Relaxed structures: YPt2Sn

A uniaxial stress strained YPt2Sn along [1-100]. Positive strain is tensile. The atoms and the rest of the lattice relaxed, so that the only stress is the imposed one.

YPt2Sn (P63/mmc), relaxed in r2SCAN (VASP):
{"group": "P6_3/mmc", "cell": {"a": 4.529, "c": 9.094}, "sites": [["Pt", "4f", "1/3", "2/3", 0.5887], ["Sn", "2a", 0, 0, 0], ["Y", "2c", "1/3", "2/3", 0.25]]}

YPt2Sn (P63/mmc), relaxed in PBEsol (VASP):
{"group": "P6_3/mmc", "cell": {"a": 4.51, "c": 8.954}, "sites": [["Pt", "4f", "1/3", "2/3", 0.5888], ["Sn", "2a", 0, 0, 0], ["Y", "2c", "1/3", "2/3", 0.25]]}

YPt2Sn (P63/mmc), -3% uniaxial strain along [1-100], relaxed in r2SCAN (VASP):
{"group": "Cmcm", "cell": {"a": 4.59, "b": 7.61, "c": 9.18}, "sites": [["Pt", "8f", 0, 0.3365, 0.0898], ["Sn", "4a", 0, 0, 0], ["Y", "4c", 0, 0.329, 0.75]]}

YPt2Sn (P63/mmc), -3% uniaxial strain along [1-100], relaxed in PBEsol (VASP):
{"group": "Cmcm", "cell": {"a": 4.573, "b": 7.578, "c": 9.033}, "sites": [["Pt", "8f", 0, 0.3367, 0.0899], ["Sn", "4a", 0, 0, 0], ["Y", "4c", 0, 0.3286, 0.75]]}

YPt2Sn (P63/mmc), -1.5% uniaxial strain along [1-100], relaxed in r2SCAN (VASP):
{"group": "Cmcm", "cell": {"a": 4.56, "b": 7.727, "c": 9.132}, "sites": [["Pt", "8f", 0, 0.3349, 0.0892], ["Sn", "4a", 0, 0, 0], ["Y", "4c", 0, 0.3313, 0.75]]}

YPt2Sn (P63/mmc), -1.5% uniaxial strain along [1-100], relaxed in PBEsol (VASP):
{"group": "Cmcm", "cell": {"a": 4.542, "b": 7.695, "c": 8.99}, "sites": [["Pt", "8f", 0, 0.335, 0.0892], ["Sn", "4a", 0, 0, 0], ["Y", "4c", 0, 0.3311, 0.75]]}

YPt2Sn (P63/mmc), +1.5% uniaxial strain along [1-100], relaxed in r2SCAN (VASP):
{"group": "Cmcm", "cell": {"a": 4.498, "b": 7.963, "c": 9.063}, "sites": [["Pt", "8f", 0, 0.3319, 0.5884], ["Sn", "4a", 0, 0, 0], ["Y", "4c", 0, 0.335, 0.25]]}

YPt2Sn (P63/mmc), +1.5% uniaxial strain along [1-100], relaxed in PBEsol (VASP):
{"group": "Cmcm", "cell": {"a": 4.479, "b": 7.929, "c": 8.925}, "sites": [["Pt", "8f", 0, 0.3318, 0.5885], ["Sn", "4a", 0, 0, 0], ["Y", "4c", 0, 0.3352, 0.25]]}

YPt2Sn (P63/mmc), +3% uniaxial strain along [1-100], relaxed in r2SCAN (VASP):
{"group": "Cmcm", "cell": {"a": 4.466, "b": 8.08, "c": 9.038}, "sites": [["Pt", "8f", 0, 0.3306, 0.5882], ["Sn", "4a", 0, 0, 0], ["Y", "4c", 0, 0.3365, 0.25]]}

YPt2Sn (P63/mmc), +3% uniaxial strain along [1-100], relaxed in PBEsol (VASP):
{"group": "Cmcm", "cell": {"a": 4.445, "b": 8.047, "c": 8.901}, "sites": [["Pt", "8f", 0, 0.3303, 0.5883], ["Sn", "4a", 0, 0, 0], ["Y", "4c", 0, 0.3369, 0.25]]}

YPt2Sn (P63/mmc), +3% uniaxial strain along [1-100], other dimensions held, relaxed in r2SCAN (VASP):
{"group": "Cmcm", "cell": {"a": 4.529, "b": 8.08, "c": 9.094}, "sites": [["Pt", "8f", 0, 0.3315, 0.5878], ["Sn", "4a", 0, 0, 0], ["Y", "4c", 0, 0.3352, 0.25]]}

YPt2Sn (P63/mmc), +3% uniaxial strain along [1-100], other dimensions held, relaxed in PBEsol (VASP):
{"group": "Cmcm", "cell": {"a": 4.51, "b": 8.047, "c": 8.954}, "sites": [["Pt", "8f", 0, 0.3314, 0.5879], ["Sn", "4a", 0, 0, 0], ["Y", "4c", 0, 0.3354, 0.25]]}
